BaCaCu2Si2 (P-3m1)

The starting structure is a calculated one from the Alexandria database (agm004752435).

Method
The geometry is from r2SCAN (500 eV cutoff) under symmetry constraints. Values from the hybrid HSE06 follow a separate relaxation.

Computing times, on virtual CPUs of a shared Intel Xeon server
Method | k-points | One run
r2SCAN | 11×11×5 | 2.8 min on 1 CPU
r2SCAN+SOC | 11×11×5 | 3.9 min on 2 CPUs
HSE06 | 9×9×4 | 2.8 min on 6 CPUs
HISS | 9×9×4 | 2.2 min on 6 CPUs
One run is the wall time to compute the 6-atom cell from scratch, at fixed geometry with those k-points, plus any analysis of its bands, orbitals and charges, which differs between methods.

The plasma energy is the unscreened one, from the bands' slopes on the Fermi surface, which was sampled on a fine grid of its own, and not on the k-mesh. It is not the plasmon's energy, which is shifted by transitions between bands. Among metals that have been measured, Drude fits to optical data mostly come within 10% of such values for simple and noble metals. They are up to about 40% lower for transition metals and their compounds, and lower still for strongly correlated ones. The mean over directions is a root mean square, and can be far from the value in any one direction: here the values in the basal plane and along c differ by a factor of up to 2.4. The resistivity is only the part that phonons cause in a perfect, ordered crystal, by the Boltzmann equation with harmonic phonons and no thermal expansion. In tests, half of 74 compounds measured 1.1 to 2 times r2SCAN's value, or 1.2 to 2.1 times PBEsol's, in part from their defects. A quarter measured more, carbides often several times as much, and a few about a third less than was computed. The mean over directions is the inverse of the mean conductivity, and is near a polycrystal's value. HSE06 tends to make a metal's bands too wide and its moments too large, so a GGA is often nearer to measurement.

Properties
Formation energy (eV/atom): r2SCAN gives −0.363, HSE06 gives −0.288
Volume per atom (Å³): r2SCAN gives 22.47, HSE06 gives 22.80
Resistivity from phonons at 300 K (mean over directions), in μΩ cm: r2SCAN gives 22.5
Drude plasma energy (mean over directions), in eV: r2SCAN gives 4.82

It has no band gap in r2SCAN. It has none in HSE06 or HISS either.

Stability
At 0 K, r2SCAN finds no imaginary vibration in a supercell of 192 atoms.

Structure
data_BaCaCu2Si2
_symmetry_space_group_name_H-M 'P-3m1'
_symmetry_Int_Tables_number 164
_cell_length_a 4.099
_cell_length_b 4.099
_cell_length_c 9.264
_cell_angle_alpha 90
_cell_angle_beta 90
_cell_angle_gamma 120
loop_
_atom_site_label
_atom_site_fract_x
_atom_site_fract_y
_atom_site_fract_z
Si1 0.6667 0.3333 0.2703
Ca1 0 0 0.5
Cu1 0.3333 0.6667 0.2763
Ba1 0 0 0